Relaxed structures: Mo3Sb7

The amount of W in Mo3Sb7 was varied, by putting it in place of one Mo atom in cells of 40 and 20 atoms. In each cell the atoms and the lattice relaxed.

W substituting for Mo in Mo3Sb7 (Im-3m), 8.33% W, relaxed in r2SCAN (VASP):
{"group": "P4mm", "cell": {"a": 9.625, "c": 9.61}, "sites": [["Mo", "1a", 0, 0, 0.6555], ["Mo", "1b", 0.5, 0.5, 0.1578], ["Mo", "1b", 0.5, 0.5, 0.8422], ["Mo", "4e", 0, 0.342, 0.0002], ["Mo", "4f", 0.1588, 0.5, 0.5001], ["Sb", "2c", 0, 0.5, 0.251], ["Sb", "2c", 0, 0.5, 0.7498], ["Sb", "4d", 0.1605, 0.1605, 0.8387], ["Sb", "4d", 0.1609, 0.1609, 0.161], ["Sb", "4d", 0.3392, 0.3392, 0.6611], ["Sb", "4d", 0.3395, 0.3395, 0.3391], ["Sb", "4e", 0, 0.2524, 0.4994], ["Sb", "4f", 0.25, 0.5, 0], ["W", "1a", 0, 0, 0.3446]]}

W substituting for Mo in Mo3Sb7 (Im-3m), 8.33% W, relaxed in PBEsol (VASP):
{"group": "P4mm", "cell": {"a": 9.547, "c": 9.536}, "sites": [["Mo", "1a", 0, 0, 0.656], ["Mo", "1b", 0.5, 0.5, 0.1572], ["Mo", "1b", 0.5, 0.5, 0.8427], ["Mo", "4e", 0, 0.3423, 0.0002], ["Mo", "4f", 0.158, 0.5, 0.5002], ["Sb", "2c", 0, 0.5, 0.2504], ["Sb", "2c", 0, 0.5, 0.7502], ["Sb", "4d", 0.161, 0.161, 0.8384], ["Sb", "4d", 0.1616, 0.1616, 0.1612], ["Sb", "4d", 0.3387, 0.3387, 0.6615], ["Sb", "4d", 0.339, 0.339, 0.3387], ["Sb", "4e", 0, 0.2514, 0.4997], ["Sb", "4f", 0.2497, 0.5, 0], ["W", "1a", 0, 0, 0.3437]]}

W substituting for Mo in Mo3Sb7 (Im-3m), 16.7% W, relaxed in r2SCAN (VASP):
{"group": "I4mm", "cell": {"a": 9.663, "c": 9.557}, "sites": [["Mo", "2a", 0, 0, 0.64], ["Mo", "8d", 0, 0.3395, 0.0005], ["Sb", "4b", 0, 0.5, 0.2507], ["Sb", "8c", 0.1612, 0.1612, 0.836], ["Sb", "8c", 0.1618, 0.1618, 0.164], ["Sb", "8d", 0, 0.2622, 0.499], ["W", "2a", 0, 0, 0.3605]]}

W substituting for Mo in Mo3Sb7 (Im-3m), 16.7% W, relaxed in PBEsol (VASP):
{"group": "I4mm", "cell": {"a": 9.553, "c": 9.526}, "sites": [["Mo", "2a", 0, 0, 0.6555], ["Mo", "8d", 0, 0.3416, 0.0003], ["Sb", "4b", 0, 0.5, 0.2506], ["Sb", "8c", 0.1609, 0.1609, 0.8381], ["Sb", "8c", 0.1616, 0.1616, 0.1616], ["Sb", "8d", 0, 0.2521, 0.4997], ["W", "2a", 0, 0, 0.3447]]}
